Monoclinic CaCoCl5 from first principles

This crystal was derived from CaTiCl5 (C2/c; itself made from CaTiF5 by substitution) by replacing Ti by Co.

The geometry is from PBEsol (Quantum ESPRESSO, 45 Ry cutoff) under symmetry constraints. Single-point runs followed with PBE (VASP). Values from the machine-learned potential PET-OMat-S follow a separate relaxation.

Computing times, on virtual CPUs of a shared server
Method | k-points | One run
PBEsol (Quantum ESPRESSO) | 5×5×4 | 5.5 min on 16 CPUs
PET-OMat-S | n/a | under 1 s on 1 CPU
One run is the wall time to compute the 14-atom cell from scratch, at fixed geometry with those k-points, plus any analysis of its bands, orbitals and charges, which differs between methods.

A machine-learned potential finds that this structure, once disturbed, distorts and gains at least 20 meV per atom. The density of states is a broadened average over interpolated bands, and can be 20% or more from the value at the Fermi level itself. The orbitals' densities at the program's own Fermi level add up to more than the PBEsol density of states. Two such values in three are over 10% too low, and some by half. PBEsol often misses the gap of magnetic compounds like this one. The spins were started parallel, and another order may lie lower.

data_CaCoCl5
_symmetry_space_group_name_H-M 'C2/c'
_symmetry_Int_Tables_number 15
_cell_length_a 10.331
_cell_length_b 7.229
_cell_length_c 8.964
_cell_angle_alpha 90
_cell_angle_beta 112.74
_cell_angle_gamma 90
loop_
_atom_site_label
_atom_site_fract_x
_atom_site_fract_y
_atom_site_fract_z
Cl1 0.2152 0.1042 0.1214
Cl2 0 0.0778 0.75
Cl3 0.077 0.2886 0.4985
Ca1 0 0.5399 0.25
Co1 0 0 0

Method | Formation energy (eV/atom) | Spin moment per atom (μB) | Volume per atom (Å³) | Density of states within 0.4 eV of E_F (states/eV per atom)
PBEsol | −1.309 | 0.11 | 22.05 | 0.39
PET-OMat-S | −1.417 | n/a | 23.81 | n/a
PBE | n/a | 0.11 | n/a | 0.35

It has no band gap in PBEsol, and the states at the Fermi level are mainly Co d and Cl p.

At 0 K, PET-OMat-S finds it unstable, with imaginary vibration at the zone centre (down to 43i cm⁻¹).